Crystal record: Pt2GeSi2 (I4/mmm)

Pt2GeSi2 was built from Ni2GeSi2 (I4/mmm; itself made from HfNi2Si2 by substitution) by replacing Ni by Pt.

The DFT code relaxed the cell in PBEsol, with the DFT code's soft PAW datasets, plane waves to 420 eV, Gaussian smearing of 0.1 eV. A copy was also relaxed with the machine-learned potential MACE-MPA-0.

Computing times, on virtual CPUs of a shared Intel Xeon (Granite Rapids) server
Method | k-points | One run
PBEsol | 10×10×10 | 32 s on 1 CPU
r2SCAN | 10×10×10 | 68 s on 1 CPU
MACE-MPA-0 | n/a | under 1 s on 1 CPU
One run is the wall time to compute the 5-atom cell from scratch, at fixed geometry with those k-points, plus any analysis of its bands, orbitals and charges, which differs between methods.

A machine-learned potential finds that this structure, once disturbed, distorts and gains at least 53 meV per atom. The density of states is a broadened average over interpolated bands, and can be 20% or more from the value at the Fermi level itself.

Tetragonal, I4/mmm (No. 139), with a = 3.972 Å, c = 10.252 Å
Si 4e (0, 0, 0.3885)
Pt 4d (0, 1/2, 1/4)
Ge 2a (0, 0, 0)

Formation energy (eV/atom): PBEsol gives −0.340, MACE-MPA-0 gives −0.327
Volume per atom (Å³): PBEsol gives 16.18, MACE-MPA-0 gives 16.75
Density of states at E_F (states/eV per atom): PBEsol gives 0.26

It has no band gap in PBEsol.

At 0 K, MACE-MPA-0 finds it unstable against strain.